Monoclinic CoAu2CuBi2 from first principles

CoAu2CuBi2 was modelled from CoAu2CuSn2 (Immm; itself made from CuAuSn by substitution) by replacing Sn by Bi.

Method
We optimised the atoms and lattice with plane-wave PBEsol in VASP, keeping the symmetry. We then ran r2SCAN (VASP) on the result. For comparison we relaxed it with the machine-learned potential PET-OMat-S.

Computing times, on virtual CPUs of a shared Intel Xeon server
Method | k-points | One run
PBEsol (VASP) | 6×5×6 | not given
r2SCAN (VASP) | 6×5×6 | not given
PET-OMat-S | n/a | under 1 s on 1 CPU
PBEsol+DMFT (w2dynamics) | 8×8×8 | 6.2 min on 8 CPUs
One run is the wall time to compute the 12-atom cell from scratch, at fixed geometry with those k-points, plus any analysis of its bands, orbitals and charges, which differs between methods. DMFT's k-points and times are for primitive cells, which can have fewer atoms, and one run covers its bands and all the iterations of its loop.

To within 0.02 Å, the relaxed crystal has the higher symmetry Immm. In a test of crystals so near a higher symmetry, about one in twenty had stopped over 1 meV per atom short of its minimum. The density of states is a broadened average over interpolated bands, and can be 20% or more from the value at the Fermi level itself. Bulk CoAu2CuBi2 was computed with one antiparallel order, which can lower its symmetry. At its relaxed geometry under PBEsol, the parallel order ends within 15 meV per magnetic atom, so the true order is left open.

Properties
Formation energy (eV/atom): PBEsol gives 0.099, PET-OMat-S gives 0.101
Spin moment per atom (μB): PBEsol gives 0.00, r2SCAN gives 0.01
Volume per atom (Å³): PBEsol gives 19.19, PET-OMat-S gives 20.28
Bulk modulus (GPa): PET-OMat-S gives 80
Density of states within 0.4 eV of E_F (states/eV per atom): PBEsol gives 0.69, r2SCAN gives 0.50

It has no band gap in PBEsol, and the states at the Fermi level are mainly Co d. Dynamical mean-field theory (PBEsol+DMFT in w2dynamics; U = 7.3 eV and J = 0.88 eV on Co d) describes the paramagnet at 600 K. Such results depend on U and J. The paramagnet is a Fermi liquid. It has a mass enhancement of 2.0 and unscreened d moments of up to 0.8 μB.

Stability
At 0 K, PET-OMat-S finds a vibration that is very soft or unstable. In PBEsol it is unstable against its elements.

Structure
The crystal is monoclinic, C2/m (No. 12), with a = 6.034 Å, b = 12.640 Å, c = 4.160 Å, β = 133.5°. Its sites are Co 2d (0, 1/2, 1/2); Cu 2c (0, 0, 1/2); Bi 4g (0, 0.3513, 0); Au 4g (0, 0.1210, 0).